Relaxed structures: Sr2Pb2O3S

One point defect at a time was put into Sr2Pb2O3S: O vacancy (site 1 of 2); S vacancy. The perfect cell has 32 atoms. Its lattice was held, and the atoms relaxed.

A neutral O vacancy (site 1 of 2) in Sr2Pb2O3S (Fmm2), 32-atom cell, relaxed in rev-vdW-DF2 (VASP) (doubtful):
{"group": "C2", "cell": {"a": 18.622, "b": 8.39, "c": 10.504, "beta": 124.34}, "sites": [["O", "2a", 0, 0.4096, 0], ["O", "2a", 0, 0.9514, 0], ["O", "2b", 0, 0.9358, 0.5], ["O", "4c", 0.1219, 0.2423, 0.8878], ["O", "4c", 0.1314, 0.8389, 0.3788], ["O", "4c", 0.2354, 0.9781, 0.2138], ["O", "4c", 0.2485, 0.9206, 0.7502], ["Pb", "4c", 0.1193, 0.7615, 0.5913], ["Pb", "4c", 0.125, 0.7951, 0.1491], ["Pb", "4c", 0.1334, 0.3338, 0.6611], ["Pb", "4c", 0.1352, 0.2323, 0.1247], ["S", "4c", 0.1217, 0.7422, 0.8672], ["S", "4c", 0.1254, 0.2717, 0.3997], ["Sr", "4c", 0.0004, 0.0072, 0.2609], ["Sr", "4c", 0.015, 0.4709, 0.8028], ["Sr", "4c", 0.2358, 0.0181, 0.9616], ["Sr", "4c", 0.2496, 0.5176, 0.4674]]}

A neutral S vacancy in Sr2Pb2O3S (Fmm2), 32-atom cell, relaxed in rev-vdW-DF2 (VASP):
31
Lattice="0 0 8.3897 -5.2522 7.6882 4.1948 -5.2522 -7.6882 -4.1948" pbc="T T T"
S -5.28 -3.971 -0.979
O -2.58 -1.923 0.407
O -7.971 -2.039 0.55
Sr -5.224 -1.744 0.748
Sr -5.248 -5.716 1.305
S -5.286 0.005 3.071
Pb -7.67 -3.728 3.34
Pb -7.67 3.739 3.34
Pb -2.894 -3.735 3.401
Pb -2.894 3.746 3.401
Pb -8.236 0.005 3.502
Pb -2.329 0.005 3.521
O -5.287 -3.88 3.684
O -5.287 3.891 3.684
O -0.037 0.005 4.204
O -7.913 -1.869 4.884
O -2.678 -1.871 4.903
O -7.913 1.879 4.884
O -2.678 1.881 4.903
Sr -5.284 -5.723 5.171
Sr -5.284 5.734 5.171
Sr -5.298 -1.866 5.302
Sr -5.298 1.877 5.302
O -4.788 0.005 7.357
Pb -2.548 0.005 7.381
S -5.28 3.982 7.41
Pb -8.084 0.005 7.574
O -2.58 1.933 8.796
O -7.971 2.05 8.94
Sr -5.224 1.755 9.137
Sr -5.248 5.727 9.695
